Relaxed structures: GaAl3PAs3

One point defect at a time was put into GaAl3PAs3: Al vacancy (next to 3 As and 1 P); Ga-on-P antisite; As-on-P antisite. The perfect cell has 64 atoms. Its lattice was held, and the atoms relaxed.

A neutral Al vacancy (next to 3 As and 1 P) in GaAl3PAs3 (Amm2), 64-atom cell, relaxed in r2SCAN:
63
Lattice="-7.9582 -7.9542 0 -7.9582 7.9542 0 0 -7.9542 -11.241" pbc="T T T"
Al -9.91 -11.975 -11.191
Al -6.006 -11.975 -11.191
As -9.939 -9.952 -9.827
As -5.978 -9.952 -9.827
As -14.059 -6.002 -9.752
As -9.968 -5.97 -9.835
As -5.948 -5.97 -9.835
As -1.858 -6.002 -9.752
As -9.948 -1.998 -9.839
As -5.968 -1.998 -9.839
Al -7.958 -10.005 -8.378
Al -12 -5.933 -8.405
Al -7.958 -5.922 -8.404
Al -3.916 -5.933 -8.405
Al -11.938 -2.033 -8.413
Al -7.958 -1.993 -8.405
Al -3.978 -2.033 -8.413
As -7.958 0.106 -7.162
P -7.958 -11.945 -7.044
As -11.935 -7.96 -7.034
As -3.981 -7.96 -7.034
As -7.958 -7.944 -7.022
P -11.95 -3.978 -7.023
P -7.958 -3.968 -7.023
P -3.966 -3.978 -7.023
Ga -13.972 -3.97 -5.697
Ga -9.955 -3.973 -5.675
Ga -5.961 -3.973 -5.675
Ga -1.944 -3.97 -5.697
Al -9.909 0.036 -5.687
Al -6.008 0.036 -5.687
Al -9.952 -7.955 -5.617
Al -5.964 -7.955 -5.617
As -9.95 -5.962 -4.214
As -5.967 -5.962 -4.214
As -13.921 -1.986 -4.2
As -9.934 -1.967 -4.241
As -5.982 -1.967 -4.241
As -1.996 -1.986 -4.2
As -9.946 1.995 -4.225
As -5.971 1.995 -4.225
Al -7.958 -9.909 -2.782
Al -7.958 -6.008 -2.784
Al -11.92 -1.95 -2.782
Al -3.996 -1.95 -2.782
Al -7.958 -1.948 -2.795
Al -11.934 1.947 -2.787
Al -7.958 1.947 -2.796
Al -3.983 1.947 -2.787
P -7.958 -7.958 -1.401
As -11.911 -3.991 -1.395
As -7.958 -3.978 -1.415
As -4.006 -3.991 -1.395
P -11.936 0.002 -1.397
P -7.958 -0.002 -1.402
P -3.981 0.002 -1.397
As -7.958 3.968 -1.41
Ga -13.937 0.019 -0.017
Ga -9.949 -0.013 -0.042
Ga -5.968 -0.013 -0.042
Ga -1.979 0.019 -0.017
Al -9.956 3.973 -0.006
Al -5.96 3.973 -0.006

A neutral Al vacancy (next to 3 As and 1 P) in GaAl3PAs3 (Amm2), 64-atom cell, relaxed in PBEsol:
63
Lattice="-7.9504 -7.9468 0 -7.9504 7.9468 0 0 -7.9468 -11.2261" pbc="T T T"
Al -9.895 -11.99 -11.156
Al -6.006 -11.99 -11.156
As -9.925 -9.949 -9.815
As -5.976 -9.949 -9.815
As -9.972 -5.967 -9.818
As -5.928 -5.967 -9.818
As -9.933 -1.991 -9.826
As -5.967 -1.991 -9.826
As -14.158 -6.01 -9.674
As -1.743 -6.01 -9.674
Al -7.95 -10.018 -8.355
Al -12.021 -5.922 -8.406
Al -7.95 -5.905 -8.394
Al -3.88 -5.922 -8.406
Al -11.926 -2.038 -8.403
Al -7.95 -1.965 -8.378
Al -3.975 -2.038 -8.403
As -7.95 0.218 -7.237
P -7.95 -12.007 -7.076
As -11.933 -7.951 -7.033
As -3.968 -7.951 -7.033
As -7.95 -7.94 -7.021
P -11.944 -3.978 -7.011
P -7.95 -3.95 -7.011
P -3.957 -3.978 -7.011
Ga -13.972 -3.967 -5.703
Ga -9.947 -3.968 -5.671
Ga -5.953 -3.968 -5.671
Ga -1.929 -3.967 -5.703
Al -9.874 0.041 -5.7
Al -6.027 0.041 -5.7
Al -9.945 -7.948 -5.612
Al -5.956 -7.948 -5.612
As -9.942 -5.952 -4.212
As -5.959 -5.952 -4.212
As -13.906 -1.992 -4.199
As -9.92 -1.958 -4.244
As -5.98 -1.958 -4.244
As -1.995 -1.992 -4.199
As -9.935 1.995 -4.227
As -5.966 1.995 -4.227
Al -7.95 -9.897 -2.778
Al -7.95 -6.011 -2.78
Al -11.906 -1.942 -2.775
Al -7.95 -1.945 -2.788
Al -3.995 -1.942 -2.775
Al -11.921 1.94 -2.782
Al -7.95 1.936 -2.794
Al -3.98 1.94 -2.782
P -7.95 -7.952 -1.391
As -11.889 -3.99 -1.389
As -7.95 -3.982 -1.409
As -4.012 -3.99 -1.389
P -11.931 0.005 -1.381
P -7.95 -0.004 -1.391
P -3.97 0.005 -1.381
As -7.95 3.962 -1.411
Ga -13.929 0.037 -0.003
Ga -9.94 -0.014 -0.04
Ga -5.961 -0.014 -0.04
Ga -1.972 0.037 -0.003
Al -9.948 3.968 -0.007
Al -5.953 3.968 -0.007

A neutral Ga-on-P antisite in GaAl3PAs3 (Amm2), 64-atom cell, spin-polarized, relaxed in r2SCAN:
{"group": "Fmm2", "cell": {"a": 15.908, "b": 15.916, "c": 22.482}, "sites": [["Al", "8c", 0, 0.1247, 0.7502], ["Al", "8c", 0, 0.1248, 0.2502], ["Al", "8d", 0.122, 0, 0.1239], ["Al", "8d", 0.1266, 0, 0.3748], ["Al", "8d", 0.1277, 0, 0.8738], ["Al", "8d", 0.1307, 0, 0.6276], ["Al", "16e", 0.1227, 0.2489, 0.1235], ["Al", "16e", 0.1274, 0.2494, 0.8735], ["Al", "16e", 0.2495, 0.1258, 0.4993], ["As", "4a", 0, 0, 0.3129], ["As", "4a", 0, 0, 0.8128], ["As", "8b", 0.25, 0.25, 0.0626], ["As", "8c", 0, 0.2499, 0.8125], ["As", "8d", 0.2484, 0, 0.0615], ["As", "16e", 0.1247, 0.1264, 0.4369], ["As", "16e", 0.125, 0.1246, 0.1875], ["As", "16e", 0.125, 0.1247, 0.9372], ["As", "16e", 0.1254, 0.1265, 0.688], ["Ga", "4a", 0, 0, 0.5582], ["Ga", "8c", 0, 0.1228, 0.0017], ["Ga", "8c", 0, 0.1317, 0.5036], ["Ga", "16e", 0.2491, 0.1252, 0.2526], ["P", "4a", 0, 0, 0.0623], ["P", "8b", 0.25, 0.25, 0.3124], ["P", "8c", 0, 0.2446, 0.0625], ["P", "8d", 0.2494, 0, 0.3127]]}

A neutral Ga-on-P antisite in GaAl3PAs3 (Amm2), 64-atom cell, spin-polarized, relaxed in PBEsol:
{"group": "Fmm2", "cell": {"a": 15.894, "b": 15.901, "c": 22.452}, "sites": [["Al", "8c", 0, 0.1248, 0.2501], ["Al", "8c", 0, 0.125, 0.7505], ["Al", "8d", 0.1223, 0, 0.1237], ["Al", "8d", 0.1268, 0, 0.3746], ["Al", "8d", 0.1278, 0, 0.6283], ["Al", "8d", 0.128, 0, 0.8738], ["Al", "16e", 0.1223, 0.2491, 0.1233], ["Al", "16e", 0.1278, 0.2492, 0.8735], ["Al", "16e", 0.2492, 0.1256, 0.4994], ["As", "4a", 0, 0, 0.3128], ["As", "4a", 0, 0, 0.813], ["As", "8b", 0.25, 0.25, 0.0627], ["As", "8c", 0, 0.2499, 0.3128], ["As", "8d", 0.2498, 0, 0.562], ["As", "16e", 0.1246, 0.1265, 0.4367], ["As", "16e", 0.125, 0.1246, 0.9374], ["As", "16e", 0.1252, 0.1247, 0.1873], ["As", "16e", 0.1255, 0.127, 0.6884], ["Ga", "4a", 0, 0, 0.558], ["Ga", "8c", 0, 0.1227, 0.0018], ["Ga", "8c", 0, 0.1308, 0.5033], ["Ga", "16e", 0.2489, 0.1252, 0.2526], ["P", "4a", 0, 0, 0.0622], ["P", "8b", 0.25, 0.25, 0.3122], ["P", "8c", 0, 0.245, 0.0619], ["P", "8d", 0.2494, 0, 0.3124]]}

A neutral As-on-P antisite in GaAl3PAs3 (Amm2), 64-atom cell, relaxed in r2SCAN:
{"group": "Fmm2", "cell": {"a": 15.908, "b": 15.916, "c": 22.482}, "sites": [["Al", "8c", 0, 0.1249, 0.7502], ["Al", "8c", 0, 0.1251, 0.2502], ["Al", "8d", 0.1222, 0, 0.124], ["Al", "8d", 0.1261, 0, 0.6256], ["Al", "8d", 0.1272, 0, 0.3739], ["Al", "8d", 0.1274, 0, 0.8739], ["Al", "16e", 0.1228, 0.2499, 0.1239], ["Al", "16e", 0.1275, 0.2496, 0.8737], ["Al", "16e", 0.25, 0.1251, 0.0001], ["As", "4a", 0, 0, 0.3127], ["As", "4a", 0, 0, 0.5626], ["As", "4a", 0, 0, 0.8128], ["As", "8b", 0.25, 0.25, 0.0627], ["As", "8c", 0, 0.2499, 0.8127], ["As", "8d", 0.2489, 0, 0.0626], ["As", "16e", 0.1248, 0.125, 0.1874], ["As", "16e", 0.1251, 0.1249, 0.9374], ["As", "16e", 0.1254, 0.1256, 0.6879], ["As", "16e", 0.1256, 0.1255, 0.4369], ["Ga", "8c", 0, 0.1244, 0.002], ["Ga", "8c", 0, 0.1281, 0.5005], ["Ga", "16e", 0.2496, 0.1252, 0.2522], ["P", "4a", 0, 0, 0.0625], ["P", "8b", 0.25, 0.25, 0.3125], ["P", "8c", 0, 0.249, 0.0624], ["P", "8d", 0.2499, 0, 0.3125]]}

A neutral As-on-P antisite in GaAl3PAs3 (Amm2), 64-atom cell, relaxed in PBEsol:
{"group": "Fmm2", "cell": {"a": 15.894, "b": 15.901, "c": 22.452}, "sites": [["Al", "8c", 0, 0.1249, 0.7502], ["Al", "8c", 0, 0.1251, 0.2502], ["Al", "8d", 0.122, 0, 0.1239], ["Al", "8d", 0.126, 0, 0.6256], ["Al", "8d", 0.1274, 0, 0.3738], ["Al", "8d", 0.1277, 0, 0.8739], ["Al", "16e", 0.1225, 0.2499, 0.1239], ["Al", "16e", 0.1277, 0.2495, 0.8737], ["Al", "16e", 0.25, 0.1251, 0.0001], ["As", "4a", 0, 0, 0.3128], ["As", "4a", 0, 0, 0.5625], ["As", "4a", 0, 0, 0.8129], ["As", "8b", 0.25, 0.25, 0.0628], ["As", "8c", 0, 0.2499, 0.8128], ["As", "8d", 0.2488, 0, 0.0627], ["As", "16e", 0.1249, 0.125, 0.1875], ["As", "16e", 0.1249, 0.1249, 0.9375], ["As", "16e", 0.1255, 0.1255, 0.4369], ["As", "16e", 0.1256, 0.1256, 0.688], ["Ga", "8c", 0, 0.1244, 0.0021], ["Ga", "8c", 0, 0.1282, 0.5005], ["Ga", "16e", 0.2495, 0.1253, 0.2523], ["P", "4a", 0, 0, 0.0623], ["P", "8b", 0.25, 0.25, 0.3123], ["P", "8c", 0, 0.2489, 0.0622], ["P", "8d", 0.2499, 0, 0.3123]]}
